Relaxed structures: RbTlIn2Cl4

In RbTlIn2Cl4, every Rb atom was replaced by Na, K or Cs. Each began in the structure of RbTlIn2Cl4, and the atoms and the lattice relaxed within its symmetry.

RbTlIn2Cl4 (P2/m), relaxed in r2SCAN+rVV10 (our DFT code):
{"group": "P2/m", "cell": {"a": 7.809, "b": 4.529, "c": 7.832, "beta": 109.56}, "sites": [["Cl", "2m", 0.2527, 0, 0.7501], ["Cl", "2n", 0.2542, 0.5, 0.2525], ["In", "1e", 0.5, 0.5, 0], ["In", "1g", 0.5, 0, 0.5], ["Rb", "1a", 0, 0, 0], ["Tl", "1f", 0, 0.5, 0.5]]}

RbTlIn2Cl4 (P2/m), relaxed in vdW-DF2 (SIESTA):
{"group": "P2/m", "cell": {"a": 8.111, "b": 4.698, "c": 8.121, "beta": 109.54}, "sites": [["Cl", "2m", 0.2505, 0, 0.751], ["Cl", "2n", 0.2503, 0.5, 0.2495], ["In", "1e", 0.5, 0.5, 0], ["In", "1g", 0.5, 0, 0.5], ["Rb", "1a", 0, 0, 0], ["Tl", "1f", 0, 0.5, 0.5]]}

NaTlIn2Cl4 (P2/m), relaxed in r2SCAN+rVV10 (our DFT code):
{"group": "P2/m", "cell": {"a": 7.571, "b": 4.248, "c": 7.675, "beta": 108.14}, "sites": [["Cl", "2m", 0.2307, 0, 0.7651], ["Cl", "2n", 0.2231, 0.5, 0.2251], ["In", "1f", 0, 0.5, 0.5], ["In", "1g", 0.5, 0, 0.5], ["Na", "1a", 0, 0, 0], ["Tl", "1e", 0.5, 0.5, 0]]}

NaTlIn2Cl4 (P2/m), relaxed in vdW-DF2 (SIESTA):
{"group": "P2/m", "cell": {"a": 7.881, "b": 4.525, "c": 7.901, "beta": 109.18}, "sites": [["Cl", "2m", 0.2305, 0, 0.7669], ["Cl", "2n", 0.2247, 0.5, 0.226], ["In", "1f", 0, 0.5, 0.5], ["In", "1g", 0.5, 0, 0.5], ["Na", "1a", 0, 0, 0], ["Tl", "1e", 0.5, 0.5, 0]]}

KTlIn2Cl4 (P2/m), relaxed in r2SCAN+rVV10 (our DFT code):
{"group": "P2/m", "cell": {"a": 7.74, "b": 4.441, "c": 7.761, "beta": 109.16}, "sites": [["Cl", "2m", 0.2445, 0, 0.7523], ["Cl", "2n", 0.2424, 0.5, 0.2441], ["In", "1f", 0, 0.5, 0.5], ["In", "1g", 0.5, 0, 0.5], ["K", "1a", 0, 0, 0], ["Tl", "1e", 0.5, 0.5, 0]]}

KTlIn2Cl4 (P2/m), relaxed in vdW-DF2 (SIESTA):
{"group": "P2/m", "cell": {"a": 8.034, "b": 4.638, "c": 8.034, "beta": 109.45}, "sites": [["Cl", "2m", 0.2439, 0, 0.7542], ["Cl", "2n", 0.2401, 0.5, 0.2411], ["In", "1f", 0, 0.5, 0.5], ["In", "1g", 0.5, 0, 0.5], ["K", "1a", 0, 0, 0], ["Tl", "1e", 0.5, 0.5, 0]]}

CsTlIn2Cl4 (P2/m), unstable to distortion according to a learned potential, relaxed in r2SCAN+rVV10 (our DFT code):
{"group": "P2/m", "cell": {"a": 7.893, "b": 4.616, "c": 7.961, "beta": 109.81}, "sites": [["Cl", "2m", 0.2586, 0, 0.744], ["Cl", "2n", 0.267, 0.5, 0.2653], ["Cs", "1a", 0, 0, 0], ["In", "1e", 0.5, 0.5, 0], ["In", "1g", 0.5, 0, 0.5], ["Tl", "1f", 0, 0.5, 0.5]]}

CsTlIn2Cl4 (P2/m), unstable to distortion according to a learned potential, relaxed in vdW-DF2 (SIESTA):
{"group": "P2/m", "cell": {"a": 8.224, "b": 4.764, "c": 8.234, "beta": 109.55}, "sites": [["Cl", "2m", 0.2557, 0, 0.7454], ["Cl", "2n", 0.2614, 0.5, 0.2608], ["Cs", "1a", 0, 0, 0], ["In", "1e", 0.5, 0.5, 0], ["In", "1g", 0.5, 0, 0.5], ["Tl", "1f", 0, 0.5, 0.5]]}

KTlIn2Cl4 (P2/m), held on the lattice of RbTlIn2Cl4, relaxed in r2SCAN (our DFT code):
{"group": "P2/m", "cell": {"a": 7.898, "b": 4.574, "c": 7.912, "beta": 109.53}, "sites": [["Cl", "2m", 0.2481, 0, 0.7546], ["Cl", "2n", 0.2454, 0.5, 0.2439], ["In", "1e", 0.5, 0.5, 0], ["In", "1g", 0.5, 0, 0.5], ["K", "1a", 0, 0, 0], ["Tl", "1f", 0, 0.5, 0.5]]}

KTlIn2Cl4 (P2/m), held on the lattice of RbTlIn2Cl4, relaxed in r2SCAN+rVV10 (our DFT code):
{"group": "P2/m", "cell": {"a": 7.81, "b": 4.528, "c": 7.831, "beta": 109.56}, "sites": [["Cl", "2m", 0.2477, 0, 0.755], ["Cl", "2n", 0.2447, 0.5, 0.2432], ["In", "1e", 0.5, 0.5, 0], ["In", "1g", 0.5, 0, 0.5], ["K", "1a", 0, 0, 0], ["Tl", "1f", 0, 0.5, 0.5]]}

KTlIn2Cl4 (P2/m), held on the lattice of RbTlIn2Cl4, relaxed in vdW-DF2 (SIESTA):
{"group": "P2/m", "cell": {"a": 8.115, "b": 4.696, "c": 8.118, "beta": 109.53}, "sites": [["Cl", "2m", 0.2457, 0, 0.7557], ["Cl", "2n", 0.2414, 0.5, 0.2406], ["In", "1e", 0.5, 0.5, 0], ["In", "1g", 0.5, 0, 0.5], ["K", "1a", 0, 0, 0], ["Tl", "1f", 0, 0.5, 0.5]]}
